IrRhZnIn (P-43m)

This crystal was derived from IrRhZnAl (F-43m) by rearranging the Al and Zn atoms into a pattern of space group P-43m, then replacing Al by In.

How was it computed?
We optimised the atoms and lattice with plane-wave r2SCAN, keeping the symmetry. For comparison we relaxed it with the hybrid HSE06 and PBEsol.

Computing times, on virtual CPUs of a shared Intel Xeon server
Method | k-points | One run
r2SCAN | 5×5×5 | 4 min on 1 CPU
PBEsol | 5×5×5 | 3 min on 1 CPU
r2SCAN+SOC | 5×5×5 | 6.3 min on 2 CPUs
HSE06 | 5×5×5 | 12 min on 12 CPUs
PBEsol+DMFT (w2dynamics) | 6×6×6 | not given
One run is the wall time to compute the 16-atom cell from scratch, at fixed geometry with those k-points, plus any analysis of its bands, orbitals and charges, which differs between methods. DMFT's k-points and times are for primitive cells, which can have fewer atoms, and one run covers its bands and all the iterations of its loop.

HSE06 tends to make a metal's bands too wide and its moments too large, so a GGA is often nearer to measurement. The density of states is a broadened average over interpolated bands, and can be 20% or more from the value at the Fermi level itself.

Where are the atoms?
The crystal is cubic (P-43m). Its primitive cell in POSCAR format:
IrRhZnIn
1.0
0 -6.213 0
-6.213 0 0
0 0 -6.213
In Zn Rh Ir
4 4 4 4
Direct
0.75 0.75 0.75
0.75 0.25 0.25
0.25 0.75 0.25
0.75 0.75 0.25
0.25 0.25 0.75
0.25 0.25 0.25
0.25 0.75 0.75
0.75 0.25 0.75
0.0089 0.0089 0.9911
0.0089 0.4911 0.5089
0.4911 0.0089 0.5089
0.4911 0.4911 0.9911
0.4909 0.4909 0.5091
0.4909 0.0091 0.9909
0.0091 0.4909 0.9909
0.0091 0.0091 0.5091

What is known of its stability?
At 0 K, PBEsol finds no imaginary vibration at the zone centre.

What does the calculation predict?
Method | Formation energy (eV/atom) | Volume per atom (Å³) | Bulk modulus (GPa) | Density of states within 0.4 eV of E_F (states/eV per atom)
r2SCAN | −0.341 | 14.99 | 199 | 0.33
HSE06 | −0.444 | 14.97 | n/a | 0.26
PBEsol | −0.260 | 14.80 | 203 | 0.37

It has no band gap in r2SCAN, and the states at the Fermi level are mainly Rh d and Ir d. It has none in HSE06 either. With 7×7×7 k-points in place of 5×5×5, r2SCAN gives a density of states within 0.4 eV of E_F of 0.29 states/eV per atom. Dynamical mean-field theory (PBEsol+DMFT in w2dynamics; U = 4.5 eV and J = 0.67 eV on Rh d) describes the paramagnet at 600 K. Such results depend on U and J. The paramagnet is a Fermi liquid. It has a mass enhancement of 1.1 and no large unscreened d moment.